Crystal record: Hf4Au4InGa3 (P-43m)

This crystal was modelled from HfAuIn (F-43m) by replacing 75% of the In by Ga in an ordered pattern.

HSE06: hybrid DFT (our DFT code), gave the structure
r2SCAN: meta-GGA DFT (our DFT code), relaxed for itself
MACE-MPA-0: machine-learned potential, relaxed for itself
mBJ: DFT with a model potential (VASP), at the HSE06 geometry

Computing times, on virtual CPUs of a shared AMD EPYC server
Method | k-points | One run
HSE06 (our DFT code) | 4×4×4 | 70 s on 4 CPUs
r2SCAN (our DFT code) | 4×4×4 | 65 s on 1 CPU
mBJ (VASP) | 4×4×4 | not given
rMGGAC (VASP) | 4×4×4 | not given
HSE12 (our DFT code) | 3×3×3 | 75 s on 2 CPUs
MACE-MPA-0 | n/a | under 1 s on 1 CPU
One run is the wall time to compute the 12-atom cell from scratch, at fixed geometry with those k-points, plus any analysis of its bands, orbitals and charges, which differs between methods. Semilocal runs correct the energies, forces and stresses of HSE12 (our DFT code) for a coarse k-mesh, and a single run's time leaves them out.

Property | Method and value
Band gap (eV) | HSE06 gives 0.74, r2SCAN gives 0.65, mBJ gives 0.60
Formation energy (eV/atom) | HSE06 gives −0.527, r2SCAN gives −0.547, MACE-MPA-0 gives −0.382
Volume per atom (Å³) | HSE06 gives 20.70, r2SCAN gives 20.62, MACE-MPA-0 gives 21.13
Bulk modulus (GPa) | MACE-MPA-0 gives 113
Harmonic-mean electron mass (m_e) | r2SCAN gives 0.405
Harmonic-mean hole mass (m_e) | r2SCAN gives 0.49

In HSE06 the gap is direct in this ordered cell.

At 0 K, HSE06 finds no imaginary vibration at the zone centre. Its HSE06 energy of mixing from HfAuIn and HfAuGa in the F-43m structure is +10 meV/atom.

data_Hf4Au4InGa3
_symmetry_space_group_name_H-M 'P-43m'
_symmetry_Int_Tables_number 215
_cell_length_a 6.286
_cell_length_b 6.286
_cell_length_c 6.286
_cell_angle_alpha 90
_cell_angle_beta 90
_cell_angle_gamma 90
loop_
_atom_site_label
_atom_site_fract_x
_atom_site_fract_y
_atom_site_fract_z
Ga1 0 0.5 0.5
In1 0 0 0
Hf1 0 0 0.5
Hf2 0.5 0.5 0.5
Au1 0.2541 0.2541 0.2541